Crystal record: MoCu5 (Cmmm)

This crystal was modelled from MoIr5 (Cmmm) by replacing Ir by Cu.

We optimised the atoms and lattice with plane-wave r2SCAN in VASP, keeping the symmetry. For comparison we relaxed it with the machine-learned potential PET-OMat-S and BEEF-vdW (VASP).

Computing times, on virtual CPUs of a shared Intel Xeon server
Method | k-points | One run
r2SCAN (VASP) | 11×11×10 | 3.7 min on 12 CPUs
BEEF-vdW (VASP) | 11×11×10 | 2.8 min on 2 CPUs
PET-OMat-S | n/a | under 1 s on 1 CPU
One run is the wall time to compute the 6-atom cell from scratch, at fixed geometry with those k-points, plus any analysis of its bands, orbitals and charges, which differs between methods.

The cell's proportions changed by 55% as it relaxed. A machine-learned potential finds that this structure, once disturbed, distorts and gains at least 26 meV per atom. BEEF-vdW is a GGA with nonlocal correlation for dispersion forces, fitted with surface chemistry in mind. The density of states is a broadened average over interpolated bands, and can be 20% or more from the value at the Fermi level itself.

Orthorhombic, Cmmm (No. 65), with a = 4.244 Å, b = 8.205 Å, c = 4.243 Å
Mo 2a (0, 0, 0)
Cu 2c (0, 1/2, 1/2), 4i (0, 0.330, 0), 4j (0, 0.173, 1/2)

Formation energy (eV/atom): r2SCAN gives 0.263, PET-OMat-S gives 0.251, BEEF-vdW gives 0.257
Volume per atom (Å³): r2SCAN gives 12.31, PET-OMat-S gives 12.63, BEEF-vdW gives 13.00
Density of states at E_F (states/eV per atom): r2SCAN gives 0.50, BEEF-vdW gives 0.57

It has no band gap in r2SCAN, and the states at the Fermi level are mainly Mo d and Cu d.

At 0 K, PET-OMat-S finds it unstable, with imaginary vibration at the zone centre (down to 56i cm⁻¹). In r2SCAN it is unstable against its elements.